Relaxed structures: HfGe2Si3N8

One point defect at a time was put into HfGe2Si3N8: N vacancy (next to 2 Ge and 2 Si); Ge-on-Si antisite (4-fold site). The perfect cell has 56 atoms. Its lattice was held, and the atoms relaxed.

HfGe2Si3N8 (C2/m), relaxed in r2SCAN+SOC:
{"group": "C2/m", "cell": {"a": 10.008, "b": 5.749, "c": 5.782, "beta": 125.2}, "sites": [["Ge", "4f", 0.25, 0.25, 0.5], ["Hf", "2d", 0, 0.5, 0.5], ["N", "4i", 0.2389, 0.5, 0.2468], ["N", "4i", 0.2437, 0, 0.2545], ["N", "8j", 0.0012, 0.2534, 0.2329], ["Si", "2b", 0, 0.5, 0], ["Si", "4i", 0.1216, 0, 0.884]]}

A neutral N vacancy (next to 2 Ge and 2 Si) in HfGe2Si3N8 (C2/m), 56-atom cell, relaxed in r2SCAN:
55
Lattice="3.3413 -5.7467 -4.7185 3.3413 5.7467 -4.7185 3.3415 0 9.4371" pbc="T T T"
Si 6.657 0 -7.566
N 4.154 -1.445 -5.831
N 6.684 0 -5.799
N 4.154 1.445 -5.831
N 4.135 -4.225 -5.737
N 4.135 4.225 -5.737
Si 8.274 0 -4.939
Ge 5.815 -1.428 -4.697
Ge 5.815 1.428 -4.697
N 4.965 -2.838 -3.614
N 2.617 -1.427 -3.631
N 5.083 0 -3.587
N 2.617 1.427 -3.631
N 4.965 2.838 -3.614
Si 3.43 0 -2.999
Hf 6.882 0 -2.353
Si 4.961 -2.857 -1.745
Si 4.961 2.857 -1.745
N 5.702 -4.361 -1.219
N 5.702 4.361 -1.219
N 3.33 -2.9 -1.121
N 5.8 -1.408 -1.129
N 3.394 0 -1.1
N 5.8 1.408 -1.129
N 3.33 2.9 -1.121
N 8.415 0 -1.016
Si 5.017 0 -0.085
Ge 2.553 -1.512 -0.013
Ge 7.452 -1.477 0.007
Ge 2.553 1.512 -0.013
Ge 7.452 1.477 0.007
N 4.294 -4.346 1.04
N 4.209 -1.45 1.046
N 1.515 0 0.985
N 4.209 1.45 1.046
N 4.294 4.346 1.04
N 6.644 -2.868 1.115
N 6.624 0 1.058
N 6.644 2.868 1.115
Si 5.031 -2.885 1.71
Si 5.031 2.885 1.71
Hf 3.368 0 2.272
Si 6.698 0 2.937
N 5.06 0 3.417
N 5.045 -2.855 3.64
N 5.045 2.855 3.64
Si 6.694 -2.768 4.693
Ge 4.147 -1.324 4.677
Ge 4.147 1.324 4.677
Si 6.694 2.768 4.693
N 5.897 -4.334 5.818
N 5.897 4.334 5.818
Hf 4.99 -2.801 7.035
Hf 4.99 2.801 7.035
Si 3.411 0 8.881

A neutral N vacancy (next to 2 Ge and 2 Si) in HfGe2Si3N8 (C2/m), 56-atom cell, relaxed in PBEsol:
55
Lattice="3.3474 -5.7561 -4.7136 3.3474 5.7561 -4.7136 3.3442 0 9.4249" pbc="T T T"
Si 6.663 0 -7.538
N 4.156 -1.447 -5.831
N 6.701 0 -5.779
N 4.156 1.447 -5.831
N 4.141 -4.228 -5.742
N 4.141 4.228 -5.742
Ge 5.825 -1.428 -4.686
Ge 5.825 1.428 -4.686
N 4.967 -2.845 -3.611
N 2.614 -1.428 -3.629
N 5.091 0 -3.574
N 2.614 1.428 -3.629
N 4.967 2.845 -3.611
Si 3.434 0 -2.992
Hf 6.897 0 -2.34
Si 4.973 -2.863 -1.747
Si 4.973 2.863 -1.747
N 5.719 -4.371 -1.212
N 5.719 4.371 -1.212
N 3.337 -2.913 -1.127
N 5.806 -1.409 -1.132
N 3.402 0 -1.097
N 5.806 1.409 -1.132
N 3.337 2.913 -1.127
N 8.438 0 -1.028
Si 5.028 0 -0.078
Ge 2.562 -1.52 -0.024
Ge 7.465 -1.481 0.002
Ge 2.562 1.52 -0.024
Ge 7.465 1.481 0.002
N 4.301 -4.356 1.043
N 4.224 -1.453 1.048
N 1.502 0 0.98
N 4.224 1.453 1.048
N 4.301 4.356 1.043
N 6.657 -2.888 1.107
N 6.628 0 1.054
N 6.657 2.888 1.107
Si 5.04 -2.893 1.715
Si 5.04 2.893 1.715
Hf 3.345 0 2.246
Si 6.699 0 2.928
N 5.047 0 3.401
N 5.056 -2.858 3.633
N 5.056 2.858 3.633
Si 1.603 0 4.516
Si 6.703 -2.776 4.685
Ge 4.151 -1.325 4.661
Ge 4.151 1.325 4.661
Si 6.703 2.776 4.685
N 5.909 -4.344 5.806
N 5.909 4.344 5.806
Hf 4.995 -2.809 7.025
Hf 4.995 2.809 7.025
Si 3.421 0 8.897

A neutral N vacancy (next to 2 Ge and 2 Si) in HfGe2Si3N8 (C2/m), 56-atom cell, relaxed in r2SCAN+SOC:
55
Lattice="3.3418 -5.7487 -4.7179 3.3418 5.7487 -4.7179 3.3398 0 9.4344" pbc="T T T"
Si 6.658 0 -7.567
N 4.155 -1.446 -5.831
N 6.684 0 -5.799
N 4.155 1.446 -5.831
N 4.135 -4.226 -5.739
N 4.135 4.226 -5.739
Si 8.274 0 -4.94
Ge 5.816 -1.428 -4.697
Ge 5.816 1.428 -4.697
N 4.965 -2.839 -3.614
N 2.617 -1.428 -3.63
N 5.083 0 -3.587
N 2.617 1.428 -3.63
N 4.965 2.839 -3.614
Si 3.43 0 -2.998
Hf 6.881 0 -2.353
Si 4.961 -2.858 -1.746
Si 4.961 2.858 -1.746
N 5.701 -4.363 -1.221
N 5.701 4.363 -1.221
N 3.329 -2.901 -1.122
N 5.8 -1.408 -1.13
N 3.394 0 -1.101
N 5.8 1.408 -1.13
N 3.329 2.901 -1.122
N 8.415 0 -1.018
Si 5.017 0 -0.086
Ge 2.553 -1.511 -0.013
Ge 7.451 -1.478 0.005
Ge 2.553 1.511 -0.013
Ge 7.451 1.478 0.005
N 4.294 -4.348 1.04
N 4.208 -1.45 1.046
N 1.515 0 0.983
N 4.208 1.45 1.046
N 4.294 4.348 1.04
N 6.643 -2.868 1.115
N 6.623 0 1.056
N 6.643 2.868 1.115
Si 5.029 -2.886 1.71
Si 5.029 2.886 1.71
Hf 3.371 0 2.274
Si 6.698 0 2.936
N 5.06 0 3.416
N 5.043 -2.856 3.639
N 5.043 2.856 3.639
Si 6.693 -2.77 4.691
Ge 4.147 -1.324 4.678
Ge 4.147 1.324 4.678
Si 6.693 2.77 4.691
N 5.896 -4.335 5.817
N 5.896 4.335 5.817
Hf 4.989 -2.803 7.033
Hf 4.989 2.803 7.033
Si 3.41 0 8.874

A neutral Ge-on-Si antisite (4-fold site) in HfGe2Si3N8 (C2/m), 56-atom cell, relaxed in r2SCAN:
56
Lattice="3.3413 -5.7467 -4.7185 3.3413 5.7467 -4.7185 3.3415 0 9.4371" pbc="T T T"
Si 6.705 0 -7.739
N 4.135 -4.296 -5.807
N 4.11 -1.44 -5.801
N 6.742 0 -5.828
N 4.11 1.44 -5.801
N 4.135 4.296 -5.807
Ge 5.873 -1.435 -4.721
Ge 5.873 1.435 -4.721
N 5.085 0 -3.658
N 4.963 -2.866 -3.631
N 4.963 2.866 -3.631
Ge 3.358 0 -3.014
Hf 6.715 0 -2.339
Si 4.991 -2.871 -1.701
Si 4.991 2.871 -1.701
N 5.792 -4.325 -1.089
N 3.346 -2.865 -1.107
N 5.785 -1.412 -1.097
N 8.38 0 -1.094
N 5.785 1.412 -1.097
N 3.346 2.865 -1.107
N 5.792 4.325 -1.089
N 3.391 0 -1.011
Ge 2.504 -1.443 0.019
Ge 7.518 -1.439 0
Si 5.016 0 0.012
Ge 2.504 1.443 0.019
Ge 7.518 1.439 0
N 4.237 -4.33 1.079
N 6.672 -2.869 1.095
N 4.233 -1.423 1.1
N 1.665 0 1.107
N 6.634 0 1.083
N 4.233 1.423 1.1
N 6.672 2.869 1.095
N 4.237 4.33 1.079
Si 5.032 -2.877 1.701
Si 5.032 2.877 1.701
Hf 8.329 -2.839 2.385
Hf 3.347 0 2.362
Hf 8.329 2.839 2.385
Si 6.651 0 3.023
N 5.056 -2.888 3.614
N 5.015 0 3.626
N 5.056 2.888 3.614
Si 6.668 -2.886 4.727
Ge 4.169 -1.449 4.714
Si 1.673 0 4.712
Ge 4.169 1.449 4.714
Si 6.668 2.886 4.727
N 5.902 -4.297 5.8
N 5.857 -1.529 5.765
N 3.3 0 5.809
N 5.857 1.529 5.765
N 5.902 4.297 5.8
Si 3.335 0 7.736
